Relaxed structures: SrSiV2O8

Films of SrSiV2O8 with (10-10) faces were cut to different thicknesses. Each has the bulk's composition, and bare surfaces. The in-plane lattice was held at the bulk's, and all atoms relaxed.

SrSiV2O8 (P-3), relaxed in HSE06:
{"group": "P-3", "cell": {"a": 5.284, "c": 6.618}, "sites": [["O", "2d", "1/3", "2/3", 0.0199], ["O", "6g", 0.1457, 0.3078, 0.3394], ["Si", "1b", 0, 0, 0.5], ["Sr", "1a", 0, 0, 0], ["V", "2d", "1/3", "2/3", 0.2654]]}

The (10-10) surface of SrSiV2O8 (P-3), 4.6 Å film, relaxed in HSE06:
12
Lattice="5.286 0 0 0 6.6191 0 0 0 16.0557" pbc="T T F"
O 4.582 0.574 6.535
O 3.647 3.131 6.518
V 4.824 2.034 7.148
O 1.322 2.141 7.464
O 1.525 4.603 7.461
Sr 2.643 0 8.028
Si 2.643 3.31 8.028
O 3.761 2.016 8.595
O 3.964 4.478 8.591
V 0.462 4.585 8.907
O 1.639 3.488 9.538
O 0.704 6.045 9.521

The (10-10) surface of SrSiV2O8 (P-3), 4.6 Å film, relaxed in PBEsol:
12
Lattice="5.2927 0 0 0 6.5569 0 0 0 16.0557" pbc="T T F"
O 3.648 3.091 6.512
O 4.593 0.519 6.559
V 4.841 2.004 7.165
O 1.501 4.565 7.431
O 1.349 2.096 7.481
Sr 2.646 0 8.028
Si 2.646 3.278 8.028
O 3.792 1.992 8.625
O 3.943 4.461 8.574
V 0.452 4.553 8.89
O 1.645 3.466 9.544
O 0.699 6.038 9.497

The (10-10) surface of SrSiV2O8 (P-3), 4.6 Å film, relaxed in r2SCAN:
12
Lattice="5.2918 0 0 0 6.5955 0 0 0 16.0557" pbc="T T F"
O 3.648 3.111 6.515
O 4.606 0.536 6.554
V 4.843 2.019 7.158
O 1.507 4.582 7.441
O 1.35 2.12 7.476
Sr 2.646 0 8.028
Si 2.646 3.298 8.028
O 3.785 2.014 8.615
O 3.942 4.476 8.58
V 0.448 4.576 8.897
O 1.643 3.484 9.541
O 0.685 6.06 9.502

The (10-10) surface of SrSiV2O8 (P-3), 9.2 Å film, relaxed in HSE06:
24
Lattice="5.286 0 0 0 6.6191 0 0 0 20.6393" pbc="T T F"
O 0.881 2.942 4.714
V 0.898 3.005 6.268
O 4.516 2.933 6.876
O 2.076 4.232 6.861
O 2.032 1.852 6.96
Si 3.119 3.142 7.73
Sr 2.076 6.377 8.355
O 3.581 4.488 8.735
O 3.203 2.075 9.048
O 0.885 4.065 9.256
O 0.004 6.461 9.701
V 4.911 4.84 9.845
V 3.018 1.78 10.794
O 2.639 0.158 10.938
O 1.758 2.554 11.383
O 4.726 4.544 11.592
O 4.347 2.131 11.904
Sr 0.567 0.242 12.284
Si 4.81 3.477 12.91
O 0.611 4.767 13.679
O 0.567 2.387 13.779
O 3.413 3.686 13.763
V 1.745 3.615 14.371
O 1.762 3.677 15.926

The (10-10) surface of SrSiV2O8 (P-3), 13.8 Å film, relaxed in HSE06:
36
Lattice="5.286 0 0 0 6.6191 0 0 0 25.2229" pbc="T T F"
O 0.732 2.757 4.78
V 0.818 2.87 6.328
O 2.022 4.111 6.823
O 1.992 1.747 7.011
O 4.462 2.74 7.018
Si 3.027 3.066 7.771
Sr 2.082 6.37 8.438
O 3.549 4.429 8.695
O 2.915 2.119 9.209
O 0.937 4.174 9.152
O 5.103 6.486 9.571
V 4.901 4.854 9.737
V 2.701 1.906 10.949
O 2.316 0.326 11.098
O 4.809 4.511 11.465
O 1.415 2.777 11.588
O 4.208 2.123 11.805
Sr 0 0 12.611
Si 0 3.31 12.611
O 1.078 4.496 13.418
O 3.871 3.842 13.635
O 0.477 2.108 13.758
O 2.97 6.294 14.125
V 2.585 4.713 14.274
V 0.385 1.765 15.486
O 0.183 0.133 15.652
O 2.371 4.5 16.014
O 4.349 2.445 16.071
O 1.737 2.19 16.528
Sr 3.204 0.249 16.785
Si 2.259 3.553 17.452
O 0.824 3.879 18.205
O 3.294 4.872 18.212
O 3.264 2.509 18.4
V 4.468 3.749 18.895
O 4.554 3.862 20.443

The (10-10) surface of SrSiV2O8 (P-3), 13.8 Å film, relaxed in PBEsol:
36
Lattice="5.2927 0 0 0 6.5569 0 0 0 25.2229" pbc="T T F"
O 0.59 2.866 4.781
V 0.665 3.019 6.346
O 1.909 4.25 6.802
O 4.298 2.866 6.994
O 1.818 1.865 7.062
Si 2.866 3.149 7.787
Sr 1.933 6.392 8.438
O 3.376 4.484 8.762
O 0.781 4.092 9.076
O 2.888 2.122 9.203
O 5.067 6.479 9.61
V 4.8 4.837 9.747
V 2.696 1.882 10.942
O 2.27 0.29 11.08
O 4.772 4.481 11.476
O 1.409 2.785 11.571
O 4.216 2.083 11.808
Sr 0 0 12.611
Si 0 3.278 12.611
O 1.076 4.474 13.415
O 0.521 2.076 13.747
O 3.884 3.772 13.651
O 3.023 6.267 14.143
V 2.597 4.675 14.28
V 0.493 1.72 15.476
O 0.226 0.078 15.613
O 2.405 4.435 16.02
O 4.512 2.465 16.146
O 1.917 2.073 16.461
Sr 3.36 0.165 16.785
Si 2.427 3.408 17.436
O 0.994 3.691 18.229
O 3.475 4.692 18.161
O 3.383 2.307 18.421
V 4.628 3.538 18.877
O 4.702 3.691 20.442

The (10-10) surface of SrSiV2O8 (P-3), 13.8 Å film, relaxed in r2SCAN:
36
Lattice="5.2918 0 0 0 6.5955 0 0 0 25.2229" pbc="T T F"
O 0.637 2.844 4.767
V 0.714 2.983 6.329
O 1.951 4.211 6.807
O 1.877 1.84 7.041
O 4.349 2.835 6.997
Si 2.922 3.126 7.777
Sr 1.978 6.401 8.43
O 3.419 4.467 8.741
O 0.813 4.119 9.098
O 2.901 2.125 9.199
O 5.063 6.495 9.597
V 4.82 4.85 9.746
V 2.699 1.898 10.943
O 2.287 0.305 11.09
O 4.777 4.497 11.478
O 1.41 2.798 11.571
O 4.217 2.106 11.807
Sr 0 0 12.611
Si 0 3.298 12.611
O 1.074 4.49 13.416
O 0.514 2.098 13.745
O 3.882 3.797 13.652
O 3.005 6.291 14.133
V 2.593 4.698 14.28
V 0.471 1.745 15.476
O 0.229 0.101 15.625
O 2.391 4.47 16.024
O 4.478 2.476 16.125
O 1.873 2.129 16.482
Sr 3.313 0.194 16.793
Si 2.37 3.47 17.446
O 0.942 3.761 18.226
O 3.415 4.756 18.182
O 3.341 2.385 18.416
V 4.578 3.613 18.894
O 4.655 3.751 20.456
